Relaxed structures: AuInSe2

One point defect at a time was put into AuInSe2: Au-on-In antisite; Au vacancy. The perfect cell has 28 atoms. Its lattice was held, and the atoms relaxed.

AuInSe2 (R3m), relaxed in PBEsol (VASP):
{"group": "R3m", "cell": {"a": 4.301, "c": 20.485}, "sites": [["Au", "3a", 0, 0, 0.48], ["In", "3a", 0, 0, 0.0096], ["Se", "3a", 0, 0, 0.1358], ["Se", "3a", 0, 0, 0.6247]]}

A neutral Au-on-In antisite in AuInSe2 (R3m), 28-atom cell, relaxed in PBEsol (VASP):
{"group": "R3", "cell": {"a": 11.379, "c": 20.485}, "sites": [["Au", "3a", 0, 0, 0.5185], ["Au", "3a", 0, 0, 0.9964], ["Au", "9b", 0.0477, 0.8073, 0.1815], ["Au", "9b", 0.1444, 0.4335, 0.5181], ["In", "9b", 0.0462, 0.8035, 0.6588], ["In", "9b", 0.1451, 0.4238, 0.9912], ["Se", "3a", 0, 0, 0.3744], ["Se", "3a", 0, 0, 0.8714], ["Se", "9b", 0.0469, 0.8116, 0.0429], ["Se", "9b", 0.0508, 0.8109, 0.5317], ["Se", "9b", 0.1403, 0.4281, 0.3748], ["Se", "9b", 0.1433, 0.4295, 0.8641]]}

A neutral Au vacancy in AuInSe2 (R3m), 28-atom cell, relaxed in PBEsol (VASP):
{"group": "R3", "cell": {"a": 11.379, "c": 20.485}, "sites": [["Au", "9b", 0.0648, 0.6957, 0.7148], ["Au", "9b", 0.1756, 0.414, 0.3809], ["In", "3a", 0, 0, 0.8497], ["In", "9b", 0.0478, 0.8105, 0.5128], ["In", "9b", 0.1413, 0.425, 0.8421], ["Se", "3a", 0, 0, 0.2248], ["Se", "3a", 0, 0, 0.7235], ["Se", "9b", 0.0267, 0.8411, 0.3892], ["Se", "9b", 0.0469, 0.8068, 0.9003], ["Se", "9b", 0.1131, 0.4081, 0.7179], ["Se", "9b", 0.1411, 0.4263, 0.2339]]}
